Relaxed structures: Fe2CoNi2

In Fe2CoNi2, one Ni atom in 10 was replaced by Al, Ga or Ag. All runs used one cell of 25 atoms, in which the atoms and the lattice relaxed.

Fe2CoNi2 (I4/mmm), spin-polarized, relaxed in PBEsol:
{"group": "I4/mmm", "cell": {"a": 2.465, "c": 17.541}, "sites": [["Co", "2b", 0, 0, 0.5], ["Fe", "4e", 0, 0, 0.1001], ["Ni", "4e", 0, 0, 0.2997]]}

Al substituting for Ni in Fe2CoNi2 (I4/mmm), 1 in 10, spin-polarized, relaxed in PBEsol:
{"group": "I4", "cell": {"a": 5.534, "c": 17.552}, "sites": [["Al", "2a", 0, 0, 0.8954], ["Co", "2a", 0, 0, 0.0997], ["Co", "8c", 0.0986, 0.2992, 0.6005], ["Fe", "2a", 0, 0, 0.5006], ["Fe", "2a", 0, 0, 0.7006], ["Fe", "8c", 0.0997, 0.2995, 0.1992], ["Fe", "8c", 0.1023, 0.3027, 0.002], ["Ni", "2a", 0, 0, 0.3], ["Ni", "8c", 0.0958, 0.3003, 0.4003], ["Ni", "8c", 0.1024, 0.3041, 0.7989]]}

Ga substituting for Ni in Fe2CoNi2 (I4/mmm), 1 in 10, spin-polarized, relaxed in PBEsol:
{"group": "I4", "cell": {"a": 5.536, "c": 17.554}, "sites": [["Co", "2a", 0, 0, 0.1], ["Co", "8c", 0.0989, 0.2994, 0.6005], ["Fe", "2a", 0, 0, 0.5008], ["Fe", "2a", 0, 0, 0.7], ["Fe", "8c", 0.0995, 0.2996, 0.1993], ["Fe", "8c", 0.1021, 0.3027, 0.0019], ["Ga", "2a", 0, 0, 0.8962], ["Ni", "2a", 0, 0, 0.2999], ["Ni", "8c", 0.0961, 0.2994, 0.4002], ["Ni", "8c", 0.1023, 0.3039, 0.7988]]}

Ag substituting for Ni in Fe2CoNi2 (I4/mmm), 1 in 10, spin-polarized, relaxed in PBEsol:
{"group": "I4", "cell": {"a": 5.572, "c": 17.624}, "sites": [["Ag", "2a", 0, 0, 0.698], ["Co", "2a", 0, 0, 0.8996], ["Co", "8c", 0.0993, 0.2984, 0.4013], ["Fe", "2a", 0, 0, 0.301], ["Fe", "2a", 0, 0, 0.5006], ["Fe", "8c", 0.1003, 0.2992, 0.9986], ["Fe", "8c", 0.1045, 0.3057, 0.8035], ["Ni", "2a", 0, 0, 0.0994], ["Ni", "8c", 0.0876, 0.2974, 0.2001], ["Ni", "8c", 0.104, 0.3074, 0.5968]]}
